Relaxed structures: AgBrCl

Sheets with different numbers of (001) layers were taken from layered AgBrCl, stacked as in the bulk. Indices refer to the conventional cell of the ordered crystal (Cm). Each sheet stands free in vacuum, and its atoms and in-plane lattice relaxed.

AgBrCl (Cm), relaxed in rVV10:
{"group": "Cm", "cell": {"a": 7.398, "b": 3.735, "c": 6.719, "beta": 122.01}, "sites": [["Ag", "2a", 0.0035, 0, 0.0021], ["Br", "2a", 0.4951, 0, 0.7202], ["Cl", "2a", 0.0014, 0.5, 0.2542]]}

A sheet of AgBrCl (Cm), 1 layer, relaxed in r2SCAN+D3(BJ):
3
Lattice="3.5611 0 0 -1.7806 3.6762 0 0 0 16.0422" pbc="T T F"
Cl 0 2.784 6.494
Ag 0 0.042 7.921
Br 1.781 0.932 9.564

A sheet of AgBrCl (Cm), 1 layer, relaxed in rVV10:
3
Lattice="3.6202 0 0 -1.8101 3.6972 0 0 0 16.0422" pbc="T T F"
Cl 0 2.787 6.468
Ag 0 0.046 7.915
Br 1.81 0.948 9.596

A sheet of AgBrCl (Cm), 2 layers, relaxed in r2SCAN+D3(BJ):
6
Lattice="3.6393 0 0 -1.8197 3.6517 0 0 0 21.7401" pbc="T T F"
Cl 0 2.883 6.512
Ag 0 0.126 7.907
Br 1.82 1.008 9.528
Cl 1.82 2.554 12.202
Ag 0 3.443 13.656
Br 0 0.698 15.246

A sheet of AgBrCl (Cm), 2 layers, relaxed in rVV10:
6
Lattice="3.7131 0 0 -1.8566 3.6683 0 0 0 21.7401" pbc="T T F"
Cl 0 2.915 6.482
Ag 0 0.169 7.886
Br 1.857 1.05 9.555
Cl 1.857 2.532 12.172
Ag 0 3.414 13.672
Br 0 0.681 15.283

A sheet of AgBrCl (Cm), 3 layers, relaxed in r2SCAN+D3(BJ):
9
Lattice="3.626 0 0 -1.813 3.6609 0 0 0 27.438" pbc="T T F"
Cl 0 2.873 6.444
Ag 0 0.112 7.848
Br 1.813 1.002 9.463
Cl 1.813 2.636 12.203
Ag 0 3.534 13.634
Br 0 0.787 15.23
Cl 0 2.441 17.973
Ag 1.813 3.349 19.409
Br 1.813 0.593 21.013

A sheet of AgBrCl (Cm), 3 layers, relaxed in rVV10:
9
Lattice="3.6994 0 0 -1.8497 3.6787 0 0 0 27.438" pbc="T T F"
Cl 0 2.923 6.418
Ag 0 0.166 7.833
Br 1.85 1.06 9.492
Cl 1.85 2.647 12.168
Ag 0 3.546 13.634
Br 0 0.793 15.266
Cl 0 2.404 17.943
Ag 1.85 3.311 19.418
Br 1.85 0.561 21.046

A sheet of AgBrCl (Cm), 4 layers, relaxed in r2SCAN+D3(BJ):
12
Lattice="3.6438 0 0 -1.8219 3.6544 0 0 0 33.1359" pbc="T T F"
Cl 0 2.941 6.427
Ag 0 0.18 7.821
Br 1.822 1.061 9.439
Cl 1.822 2.614 12.13
Ag 0 3.494 13.576
Br 0 0.751 15.154
Cl 0 2.539 17.985
Ag 1.822 3.437 19.391
Br 1.822 0.68 20.999
Cl 1.822 2.246 23.69
Ag 0 3.135 25.137
Br 0 0.385 26.728

A sheet of AgBrCl (Cm), 4 layers, relaxed in rVV10:
12
Lattice="3.7161 0 0 -1.858 3.6755 0 0 0 33.1359" pbc="T T F"
Cl 0 2.952 6.412
Ag 0 0.195 7.816
Br 1.858 1.088 9.476
Cl 1.858 2.621 12.105
Ag 0 3.509 13.587
Br 0 0.768 15.194
Cl 0 2.542 17.948
Ag 1.858 3.456 19.378
Br 1.858 0.695 21.024
Cl 1.858 2.241 23.651
Ag 0 3.137 25.136
Br 0 0.394 26.749
